Tetragonal Ca4AuCu from first principles

This crystal was built from Mg4AuCu (I422) by replacing Mg by Ca.

How was it computed?
The geometry is from r2SCAN (500 eV cutoff) under symmetry constraints. Values from the hybrid HSE06, PBEsol and the machine-learned potential PET-MAD-S 1.6 follow a separate relaxation.

Computing times, on virtual CPUs of a shared Intel Xeon server
Method | k-points | One run
r2SCAN | 9×9×9 | 4.9 min on 1 CPU
PBEsol | 9×9×9 | 2.8 min on 1 CPU
HSE06 | 7×7×7 | 3.1 min on 8 CPUs
PET-MAD-S 1.6 | n/a | under 1 s on 1 CPU
One run is the wall time to compute the 6-atom cell from scratch, at fixed geometry with those k-points, plus any analysis of its bands, orbitals and charges, which differs between methods.

HSE06 tends to make a metal's bands too wide and its moments too large, so a GGA is often nearer to measurement. The density of states is a broadened average over interpolated bands, and can be 20% or more from the value at the Fermi level itself.

Where are the atoms?
{"space_group": "I422 (No. 97)", "abc_angstrom": [7.237, 7.237, 6.652], "angles": [90, 90, 90], "sites": [["Ca", "8j", 0.1816, 0.3184, 0.25], ["Cu", "2a", 0, 0, 0], ["Au", "2b", 0, 0, 0.5]]}

What does the calculation predict?
Property | r2SCAN | HSE06 | PBEsol | PET-MAD-S 1.6
Formation energy (eV/atom) | −0.316 | −0.292 | −0.300 | −0.313
Volume per atom (Å³) | 29.03 | 30.09 | 27.91 | 28.86
Bulk modulus (GPa) | n/a | n/a | 35 | 34
Density of states at E_F (states/eV per atom) | 0.67 | 0.59 | 0.73 | n/a
Shear modulus (GPa) | n/a | n/a | 15 | 16
Debye temperature from elasticity (K) | n/a | n/a | 209 | 215
Highest phonon at Γ (cm⁻¹) | 195 | 190 | 194 | 191

It has no band gap in r2SCAN. It has none in HSE06 either.

What is known of its stability?
At 0 K, r2SCAN finds it unstable, with imaginary vibration at the zone centre (down to 43i cm⁻¹).